Crystal record: NiAgB2Cl8 (P-3m1)

This crystal was modelled from PdAgB2F8 (P-3m1) by replacing Pd by Ni, then replacing F by Cl.

The geometry is from r2SCAN (VASP, 520 eV cutoff) under symmetry constraints. Values from PBEsol (VASP) follow a separate relaxation.

Computing times, on virtual CPUs of a shared Intel Xeon server
Method | k-points | One run
r2SCAN (VASP) | 6×6×4 | not given
r2SCAN (GPAW) | 6×6×4 | 9.3 min on 8 CPUs
PBEsol (VASP) | 6×6×4 | not given
MGGAC (VASP) | 6×6×4 | not given
PBEsol+DMFT (w2dynamics) | 6×6×4 | not given
One run is the wall time to compute the 12-atom cell from scratch, at fixed geometry with those k-points, plus any analysis of its bands, orbitals and charges, which differs between methods. DMFT's k-points and times are for primitive cells, which can have fewer atoms, and one run covers its bands and all the iterations of its loop.

A machine-learned potential finds that this structure, once disturbed, distorts and gains at least 113 meV per atom. r2SCAN often misses the gap of magnetic compounds like this one. The density of states is a broadened average over interpolated bands, and can be 20% or more from the value at the Fermi level itself. The spins were started parallel, and another order may lie lower. A review of the runs doubts the density of states, as the average over energy may be far from the value at the Fermi level itself, and can even change the other way.

The crystal is trigonal (P-3m1). Its primitive cell in POSCAR format:
NiAgB2Cl8
1.0
6.4098 0 0
-3.2049 5.5511 0
0 0 7.4191
B Cl Ni Ag
2 8 1 1
Direct
0.3333 0.6667 0.1985
0.6667 0.3333 0.8015
0.3333 0.6667 0.9572
0.6667 0.3333 0.0428
0.1729 0.8271 0.2843
0.8271 0.1729 0.7157
0.1729 0.3459 0.2843
0.8271 0.6541 0.7157
0.6541 0.8271 0.2843
0.3459 0.1729 0.7157
0 0 0.5
0 0 0

Property | r2SCAN | PBEsol
Formation energy (eV/atom) | −0.734 | −0.604
Spin moment per atom (μB) | 0.08 | 0.08
Volume per atom (Å³) | 22.00 | 21.13
Density of states within 0.4 eV of E_F (states/eV per atom) | 0.23 | 0.25

It has no band gap in r2SCAN, and the states at the Fermi level are mainly Ni d. The hybrid HSE06 in the program VASP has no result, as it failed a test of convergence. Dynamical mean-field theory (PBEsol+DMFT in w2dynamics; U = 8.9 eV and J = 0.93 eV on Ni d; a static U of 4 eV on Cl p) describes the paramagnet at 600 K. Such results depend on U and J, and a gap is typically 0.6 eV off. The paramagnet is an insulator, whose states are 1% Ni d just below the gap and 25% just above. It has a gap of about 3.7 eV and unscreened d moments of up to 1.0 μB.